Relaxed structures: Mg3WO6

In Mg3WO6, one W atom in 4 was replaced by V, Mo or Ta. All runs used one cell of 40 atoms, in which the atoms and the lattice relaxed.

Mg3WO6 (P21/c), relaxed in r2SCAN:
{"group": "P2_1/c", "cell": {"a": 5.095, "b": 5.3, "c": 9.093, "beta": 123.82}, "sites": [["Mg", "2a", 0, 0, 0], ["Mg", "4e", 0.2287, 0.5527, 0.2363], ["O", "4e", 0.1316, 0.6764, 0.9456], ["O", "4e", 0.2508, 0.1978, 0.9172], ["O", "4e", 0.3925, 0.574, 0.7636], ["W", "2d", 0.5, 0, 0.5]]}

Mg3WO6 (P21/c), relaxed in PBEsol:
{"group": "P2_1/c", "cell": {"a": 5.1, "b": 5.309, "c": 9.09, "beta": 123.92}, "sites": [["Mg", "2a", 0, 0, 0], ["Mg", "4e", 0.2299, 0.5534, 0.2375], ["O", "4e", 0.1311, 0.6762, 0.9451], ["O", "4e", 0.2521, 0.1972, 0.9181], ["O", "4e", 0.391, 0.5728, 0.7628], ["W", "2d", 0.5, 0, 0.5]]}

V substituting for W in Mg3WO6 (P21/c), 1 in 4, spin-polarized, relaxed in r2SCAN:
40
Lattice="-5.0901 5.3036 0.0171 -5.0693 -5.2835 -0.0288 0.0398 0.0332 7.507" pbc="T T T"
V -2.535 -2.642 -0.014
Mg -5.08 0.01 -0.006
Mg 0 0 0
W -2.545 2.652 0.009
O -6.023 -3.587 0.382
O -6.08 1.741 0.378
O -1.688 -1.061 0.62
O -6.745 -1.039 0.593
O -3.152 -3.034 1.724
Mg -5.048 -2.355 1.685
O -3.204 2.279 1.784
Mg -5.155 2.961 1.755
Mg -7.511 0.34 1.896
O -4.425 -0.37 1.961
O -9.454 -0.338 1.966
Mg -2.504 0.303 1.975
O -5.892 -3.667 3.09
O -5.907 1.633 3.129
O -6.682 -0.873 3.348
O -1.553 -0.945 3.276
Mg -2.515 -2.625 3.739
W -5.06 0.027 3.748
W 0.02 0.017 3.754
Mg -2.525 2.668 3.762
O -3.438 0.926 4.147
O -8.566 0.998 4.219
O -4.213 -1.58 4.366
O -4.228 3.721 4.406
Mg -7.616 -0.25 5.52
O -5.695 0.424 5.534
O -0.666 0.392 5.529
Mg -2.608 -0.287 5.6
Mg -4.965 -2.908 5.741
O -6.916 -2.226 5.711
Mg -5.072 2.409 5.81
O -6.968 3.087 5.771
O -8.431 1.114 6.876
O -3.375 1.092 6.902
O -4.04 -1.687 7.118
O -4.096 3.64 7.113

V substituting for W in Mg3WO6 (P21/c), 1 in 4, spin-polarized, relaxed in PBEsol:
40
Lattice="-5.09 5.3098 0.0298 -5.0734 -5.2937 -0.027 0.0292 0.041 7.493" pbc="T T T"
V -2.537 -2.647 -0.013
Mg -5.082 0.008 0.001
Mg 0 0 0
W -2.545 2.655 0.015
O -6.026 -3.595 0.397
O -6.087 1.728 0.394
O -1.68 -1.074 0.609
O -6.752 -1.039 0.59
O -3.155 -3.028 1.734
Mg -5.053 -2.359 1.706
O -3.206 2.288 1.792
Mg -5.167 2.977 1.753
Mg -7.525 0.348 1.883
Mg -2.501 0.297 1.944
O -4.427 -0.367 1.961
O -9.468 -0.335 1.971
O -5.899 -3.668 3.095
O -5.906 1.644 3.134
O -6.686 -0.872 3.335
O -1.564 -0.938 3.272
Mg -2.522 -2.626 3.733
W -5.067 0.029 3.748
W 0.015 0.021 3.747
Mg -2.53 2.675 3.761
O -3.448 0.929 4.161
O -8.57 0.995 4.224
O -4.228 -1.587 4.362
O -4.235 3.725 4.4
O -5.707 0.424 5.535
O -0.666 0.392 5.525
Mg -2.609 -0.291 5.613
Mg -7.633 -0.24 5.552
Mg -4.967 -2.919 5.743
O -6.928 -2.231 5.704
Mg -5.082 2.416 5.79
O -6.98 3.085 5.762
O -8.454 1.131 6.887
O -3.382 1.096 6.905
O -4.047 -1.671 7.102
O -4.108 3.652 7.099

Mo substituting for W in Mg3WO6 (P21/c), 1 in 4, relaxed in r2SCAN:
40
Lattice="-5.0936 5.3014 0.0035 -5.0901 -5.2979 -0.0026 0.0308 0.0043 7.5473" pbc="T T T"
Mo -2.545 -2.649 -0.001
Mg -5.092 0.002 0
Mg 0 0 0
W -2.547 2.651 0.002
O -6.032 -3.58 0.408
O -6.044 1.717 0.412
O -6.787 -1.043 0.619
O -1.695 -1.049 0.619
O -3.19 -3.037 1.788
Mg -5.113 -2.372 1.78
O -3.196 2.262 1.786
Mg -5.131 2.939 1.783
O -9.514 -0.381 1.989
O -4.429 -0.392 1.988
Mg -7.584 0.292 1.977
Mg -2.502 0.281 1.99
O -5.925 -3.694 3.147
O -5.925 1.606 3.146
O -6.681 -0.925 3.364
O -1.58 -0.937 3.351
Mg -2.53 -2.647 3.772
W -5.076 0.004 3.774
W 0.015 0.002 3.774
Mg -2.531 2.653 3.775
O -8.573 0.944 4.197
O -3.472 0.933 4.184
O -4.228 -1.598 4.402
O -4.228 3.701 4.401
Mg -7.651 -0.273 5.558
Mg -2.569 -0.284 5.571
O -5.724 0.4 5.56
O -0.639 0.389 5.559
Mg -5.022 -2.931 5.766
O -6.957 -2.254 5.762
Mg -5.04 2.38 5.768
O -6.963 3.045 5.761
O -8.458 1.057 6.929
O -3.366 1.051 6.93
O -4.109 -1.709 7.137
O -4.12 3.588 7.141

Mo substituting for W in Mg3WO6 (P21/c), 1 in 4, relaxed in PBEsol:
40
Lattice="-5.0971 5.3101 0.0065 -5.0933 -5.3064 -0.0003 0.0269 0.0049 7.5355" pbc="T T T"
Mo -2.547 -2.653 0
Mg -5.095 0.002 0.003
Mg 0 0 0
W -2.549 2.655 0.003
O -6.036 -3.585 0.414
O -6.05 1.72 0.417
O -6.795 -1.041 0.614
O -1.699 -1.049 0.612
O -3.188 -3.035 1.791
Mg -5.115 -2.372 1.789
O -3.196 2.272 1.791
Mg -5.135 2.948 1.79
O -9.525 -0.375 1.985
O -4.436 -0.387 1.981
Mg -7.591 0.297 1.969
Mg -2.505 0.285 1.978
O -5.928 -3.696 3.152
O -5.929 1.612 3.15
O -1.584 -0.937 3.343
O -6.687 -0.925 3.358
Mg -2.533 -2.651 3.768
W -5.082 0.004 3.771
W 0.013 0.002 3.768
Mg -2.535 2.657 3.771
O -8.58 0.946 4.199
O -3.476 0.934 4.184
O -4.235 -1.603 4.391
O -4.235 3.705 4.39
Mg -7.659 -0.276 5.564
Mg -2.573 -0.289 5.573
O -5.727 0.395 5.56
O -0.639 0.384 5.557
Mg -5.028 -2.939 5.752
O -6.968 -2.263 5.751
Mg -5.048 2.381 5.753
O -6.975 3.043 5.751
O -3.369 1.05 6.928
O -8.465 1.058 6.93
O -4.114 -1.712 7.125
O -4.128 3.593 7.128

Ta substituting for W in Mg3WO6 (P21/c), 1 in 4, spin-polarized, relaxed in r2SCAN:
40
Lattice="-5.1317 5.3045 -0.0197 -5.1331 -5.3058 0.0161 0.0344 -0.0256 7.5644" pbc="T T T"
Ta -2.567 -2.653 0.008
Mg -5.132 -0.001 -0.002
Mg 0 0 0
W -2.566 2.652 -0.01
O -6.083 -3.57 0.4
O -6.03 1.728 0.405
O -6.864 -1.042 0.628
O -1.702 -0.971 0.666
O -3.224 -3.094 1.833
Mg -5.13 -2.4 1.774
O -3.2 2.251 1.785
Mg -5.13 2.895 1.791
O -9.583 -0.413 2.005
O -4.482 -0.408 1.994
Mg -7.647 0.264 2
Mg -2.546 0.284 2.035
O -5.968 -3.719 3.163
O -5.958 1.594 3.169
O -1.583 -0.956 3.353
O -6.744 -0.93 3.4
Mg -2.549 -2.666 3.79
W -5.115 -0.013 3.78
W 0.017 -0.013 3.782
Mg -2.549 2.639 3.772
O -8.648 0.929 4.208
O -3.486 0.903 4.161
O -4.272 -1.62 4.392
O -4.262 3.692 4.398
Mg -7.685 -0.311 5.526
Mg -2.583 -0.291 5.56
O -5.748 0.381 5.566
O -0.648 0.386 5.556
O -7.007 3.067 5.728
Mg -5.101 -2.922 5.769
O -7.03 -2.278 5.776
Mg -5.101 2.373 5.787
O -8.529 0.944 6.895
O -3.366 1.015 6.933
O -4.2 -1.755 7.156
O -4.147 3.543 7.161

Ta substituting for W in Mg3WO6 (P21/c), 1 in 4, spin-polarized, relaxed in PBEsol:
40
Lattice="-5.1231 5.3151 -0.0092 -5.1273 -5.3192 0.0057 0.0342 -0.0107 7.5535" pbc="T T T"
Ta -2.564 -2.66 0.003
Mg -5.125 -0.002 -0.002
Mg 0 0 0
W -2.562 2.658 -0.005
O -6.075 -3.586 0.401
O -6.027 1.707 0.42
O -6.848 -1.054 0.624
O -1.678 -1.001 0.66
O -3.227 -3.089 1.833
Mg -5.136 -2.394 1.78
O -3.202 2.26 1.786
Mg -5.146 2.932 1.775
O -9.569 -0.408 1.998
O -4.466 -0.404 1.99
Mg -7.637 0.275 1.979
Mg -2.525 0.28 2.001
O -5.967 -3.725 3.147
O -5.948 1.605 3.161
O -1.582 -0.952 3.353
O -6.728 -0.931 3.377
Mg -2.547 -2.665 3.78
W -5.108 -0.007 3.775
W 0.017 -0.005 3.777
Mg -2.544 2.652 3.772
O -8.634 0.937 4.197
O -3.488 0.916 4.173
O -4.268 -1.62 4.389
O -4.249 3.71 4.403
Mg -7.691 -0.295 5.549
Mg -2.579 -0.29 5.571
O -5.75 0.389 5.56
O -0.647 0.393 5.552
O -6.989 3.075 5.717
Mg -5.07 -2.947 5.775
O -7.014 -2.275 5.764
Mg -5.08 2.38 5.77
O -8.538 0.987 6.89
O -3.368 1.039 6.926
O -4.189 -1.722 7.13
O -4.142 3.571 7.149
